Relaxed structures: TiO2

Biaxial strain was applied to TiO2 in the (001) plane. Positive strain is tensile. The atoms and the rest of the lattice relaxed, so that the only stress is the imposed one.

TiO2 (P42/mnm), -1% biaxial strain in the (001) plane, relaxed in r2SCAN (our DFT code):
{"group": "P4_2/mnm", "cell": {"a": 4.551, "c": 2.973}, "sites": [["O", "4g", 0.1958, 0.8042, 0], ["Ti", "2b", 0, 0, 0.5]]}

TiO2 (P42/mnm), -1% biaxial strain in the (001) plane, relaxed in PBEsol (our DFT code):
{"group": "P4_2/mnm", "cell": {"a": 4.545, "c": 2.959}, "sites": [["O", "4g", 0.1959, 0.8041, 0], ["Ti", "2b", 0, 0, 0.5]]}

TiO2 (P42/mnm), -1% biaxial strain in the (001) plane, relaxed in r2SCAN+D3(BJ) (our DFT code):
{"group": "P4_2/mnm", "cell": {"a": 4.536, "c": 2.969}, "sites": [["O", "4g", 0.196, 0.804, 0], ["Ti", "2b", 0, 0, 0.5]]}

TiO2 (P42/mnm), -1% biaxial strain in the (001) plane, relaxed in LDA (SIESTA):
{"group": "P4_2/mnm", "cell": {"a": 4.511, "c": 2.948}, "sites": [["O", "4g", 0.1961, 0.8039, 0], ["Ti", "2b", 0, 0, 0.5]]}

TiO2 (P42/mnm), -0.5% biaxial strain in the (001) plane, relaxed in r2SCAN (our DFT code):
{"group": "P4_2/mnm", "cell": {"a": 4.574, "c": 2.963}, "sites": [["O", "4g", 0.1956, 0.8044, 0], ["Ti", "2b", 0, 0, 0.5]]}

TiO2 (P42/mnm), -0.5% biaxial strain in the (001) plane, relaxed in r2SCAN+D3(BJ) (our DFT code):
{"group": "P4_2/mnm", "cell": {"a": 4.559, "c": 2.959}, "sites": [["O", "4g", 0.1958, 0.8042, 0], ["Ti", "2b", 0, 0, 0.5]]}

TiO2 (P42/mnm), -0.5% biaxial strain in the (001) plane, relaxed in LDA (SIESTA):
{"group": "P4_2/mnm", "cell": {"a": 4.534, "c": 2.937}, "sites": [["O", "4g", 0.196, 0.804, 0], ["Ti", "2b", 0, 0, 0.5]]}

TiO2 (P42/mnm), +0.5% biaxial strain in the (001) plane, relaxed in r2SCAN (our DFT code):
{"group": "P4_2/mnm", "cell": {"a": 4.62, "c": 2.944}, "sites": [["O", "4g", 0.1951, 0.8049, 0], ["Ti", "2b", 0, 0, 0.5]]}

TiO2 (P42/mnm), +0.5% biaxial strain in the (001) plane, relaxed in r2SCAN+D3(BJ) (our DFT code):
{"group": "P4_2/mnm", "cell": {"a": 4.605, "c": 2.94}, "sites": [["O", "4g", 0.1954, 0.8046, 0], ["Ti", "2b", 0, 0, 0.5]]}

TiO2 (P42/mnm), +0.5% biaxial strain in the (001) plane, relaxed in LDA (SIESTA):
{"group": "P4_2/mnm", "cell": {"a": 4.579, "c": 2.918}, "sites": [["O", "4g", 0.1957, 0.8043, 0], ["Ti", "2b", 0, 0, 0.5]]}

TiO2 (P42/mnm), +1% biaxial strain in the (001) plane, relaxed in r2SCAN (our DFT code):
{"group": "P4_2/mnm", "cell": {"a": 4.643, "c": 2.936}, "sites": [["O", "4g", 0.1948, 0.8052, 0], ["Ti", "2b", 0, 0, 0.5]]}

TiO2 (P42/mnm), +1% biaxial strain in the (001) plane, relaxed in LDA (VASP):
{"group": "P4_2/mnm", "cell": {"a": 4.6, "c": 2.904}, "sites": [["O", "4g", 0.1958, 0.8042, 0], ["Ti", "2b", 0, 0, 0.5]]}

TiO2 (P42/mnm), +1% biaxial strain in the (001) plane, relaxed in r2SCAN+D3(BJ) (our DFT code):
{"group": "P4_2/mnm", "cell": {"a": 4.628, "c": 2.931}, "sites": [["O", "4g", 0.1952, 0.8048, 0], ["Ti", "2b", 0, 0, 0.5]]}

TiO2 (P42/mnm), +1% biaxial strain in the (001) plane, other dimensions held, relaxed in r2SCAN (our DFT code):
{"group": "P4_2/mnm", "cell": {"a": 4.643, "c": 2.954}, "sites": [["O", "4g", 0.1946, 0.8054, 0], ["Ti", "2b", 0, 0, 0.5]]}

TiO2 (P42/mnm), +1% biaxial strain in the (001) plane, other dimensions held, relaxed in r2SCAN+D3(BJ) (our DFT code):
{"group": "P4_2/mnm", "cell": {"a": 4.628, "c": 2.949}, "sites": [["O", "4g", 0.1949, 0.8051, 0], ["Ti", "2b", 0, 0, 0.5]]}

TiO2 (P42/mnm), +1% biaxial strain in the (001) plane, other dimensions held, relaxed in LDA (SIESTA):
{"group": "P4_2/mnm", "cell": {"a": 4.602, "c": 2.927}, "sites": [["O", "4g", 0.1952, 0.8048, 0], ["Ti", "2b", 0, 0, 0.5]]}
